Relaxed structures: Pt5Se8Te2

In Pt5Se8Te2, every Pt atom was replaced by Zr, Mo or W. Each began in the structure of Pt5Se8Te2, and the atoms and the lattice relaxed within its symmetry.

Pt5Se8Te2 (P3m1), relaxed in rev-vdW-DF2 (VASP):
{"group": "P3m1", "cell": {"a": 3.85, "c": 24.946}, "sites": [["Pt", "1a", 0, 0, 0.1938], ["Pt", "1a", 0, 0, 0.4019], ["Pt", "1a", 0, 0, 0.5969], ["Pt", "1a", 0, 0, 0.8047], ["Pt", "1a", 0, 0, 0.9989], ["Se", "1b", "1/3", "2/3", 0.0493], ["Se", "1b", "1/3", "2/3", 0.4528], ["Se", "1b", "1/3", "2/3", 0.8556], ["Se", "1c", "2/3", "1/3", 0.1414], ["Se", "1c", "2/3", "1/3", 0.3516], ["Se", "1c", "2/3", "1/3", 0.5444], ["Se", "1c", "2/3", "1/3", 0.7544], ["Se", "1c", "2/3", "1/3", 0.9485], ["Te", "1b", "1/3", "2/3", 0.2514], ["Te", "1b", "1/3", "2/3", 0.6545]]}

Zr5Se8Te2 (P3m1), relaxed in rev-vdW-DF2 (VASP):
{"group": "P3m1", "cell": {"a": 3.79, "c": 31.414}, "sites": [["Se", "1b", "1/3", "2/3", 0.0495], ["Se", "1b", "1/3", "2/3", 0.4521], ["Se", "1b", "1/3", "2/3", 0.8546], ["Se", "1c", "2/3", "1/3", 0.1434], ["Se", "1c", "2/3", "1/3", 0.351], ["Se", "1c", "2/3", "1/3", 0.546], ["Se", "1c", "2/3", "1/3", 0.7536], ["Se", "1c", "2/3", "1/3", 0.9486], ["Te", "1b", "1/3", "2/3", 0.2535], ["Te", "1b", "1/3", "2/3", 0.656], ["Zr", "1a", 0, 0, 0.1922], ["Zr", "1a", 0, 0, 0.4016], ["Zr", "1a", 0, 0, 0.5948], ["Zr", "1a", 0, 0, 0.8042], ["Zr", "1a", 0, 0, 0.999]]}

W5Se8Te2 (P3m1), held on the lattice of Pt5Se8Te2, relaxed in r2SCAN+rVV10 (VASP):
{"group": "P3m1", "cell": {"a": 3.808, "c": 25.933}, "sites": [["Se", "1b", "1/3", "2/3", 0.0518], ["Se", "1b", "1/3", "2/3", 0.4545], ["Se", "1b", "1/3", "2/3", 0.8571], ["Se", "1c", "2/3", "1/3", 0.1407], ["Se", "1c", "2/3", "1/3", 0.3486], ["Se", "1c", "2/3", "1/3", 0.5435], ["Se", "1c", "2/3", "1/3", 0.7511], ["Se", "1c", "2/3", "1/3", 0.9458], ["Te", "1b", "1/3", "2/3", 0.256], ["Te", "1b", "1/3", "2/3", 0.6587], ["W", "1a", 0, 0, 0.192], ["W", "1a", 0, 0, 0.4019], ["W", "1a", 0, 0, 0.5948], ["W", "1a", 0, 0, 0.8046], ["W", "1a", 0, 0, 0.9989]]}

W5Se8Te2 (P3m1), held on the lattice of Pt5Se8Te2, relaxed in rev-vdW-DF2 (VASP):
{"group": "P3m1", "cell": {"a": 3.85, "c": 24.946}, "sites": [["Se", "1b", "1/3", "2/3", 0.0528], ["Se", "1b", "1/3", "2/3", 0.4555], ["Se", "1b", "1/3", "2/3", 0.8583], ["Se", "1c", "2/3", "1/3", 0.1395], ["Se", "1c", "2/3", "1/3", 0.3476], ["Se", "1c", "2/3", "1/3", 0.5424], ["Se", "1c", "2/3", "1/3", 0.7504], ["Se", "1c", "2/3", "1/3", 0.9449], ["Te", "1b", "1/3", "2/3", 0.2569], ["Te", "1b", "1/3", "2/3", 0.6599], ["W", "1a", 0, 0, 0.1914], ["W", "1a", 0, 0, 0.402], ["W", "1a", 0, 0, 0.5944], ["W", "1a", 0, 0, 0.8049], ["W", "1a", 0, 0, 0.9989]]}
